Crystal record: ZnSnTe2 (P-3m1)

This crystal was derived from SnTe (Fm-3m) by making a 3 + 3 superlattice of Sn and Zn (111) planes.

Method
r2SCAN: meta-GGA DFT (VASP), gave the structure
PBEsol: plane-wave DFT (VASP), relaxed for itself
PET-OMat-S: machine-learned potential, relaxed for itself
SG4: plane-wave DFT (VASP), relaxed for itself

Computing times, on virtual CPUs of a shared Intel Xeon server
Method | k-points | One run
r2SCAN (VASP) | 9×9×2 | 4.2 min on 8 CPUs
PBEsol (VASP) | 9×9×2 | 3.9 min on 2 CPUs
SG4 (VASP) | 9×9×2 | 2.7 min on 2 CPUs
HSE06 (VASP) | 5×5×1 | 13 min on 8 CPUs
PET-OMat-S | n/a | under 1 s on 1 CPU
One run is the wall time to compute the 12-atom cell from scratch, at fixed geometry with those k-points, plus any analysis of its bands, orbitals and charges, which differs between methods.

A machine-learned potential finds that this structure, once disturbed, distorts and gains at least 69 meV per atom. SG4 is a GGA for solids, built on the semiclassical atom's expansion to fourth order. The density of states is a broadened average over interpolated bands, and can be 20% or more from the value at the Fermi level itself.

Structure
Trigonal, P-3m1 (No. 164), with a = 4.259 Å, c = 21.080 Å
Zn 2d (1/3, 2/3, 0.1476), 1a (0, 0, 0)
Sn 2d (2/3, 1/3, 0.3157), 1b (0, 0, 1/2)
Te 2d (2/3, 1/3, 0.0772), 2d (1/3, 2/3, 0.4086), 2c (0, 0, 0.2265)

Stability
At 0 K, PET-OMat-S finds it unstable, with imaginary vibration at the zone centre (down to 31i cm⁻¹).

Properties
Formation energy (eV/atom): r2SCAN gives −0.230, PBEsol gives −0.213, PET-OMat-S gives −0.227, SG4 gives −0.224
Volume per atom (Å³): r2SCAN gives 27.60, PBEsol gives 26.60, PET-OMat-S gives 28.26, SG4 gives 26.23
Density of states within 0.4 eV of E_F (states/eV per atom): r2SCAN gives 0.21, PBEsol gives 0.26, SG4 gives 0.25

It has no band gap in r2SCAN.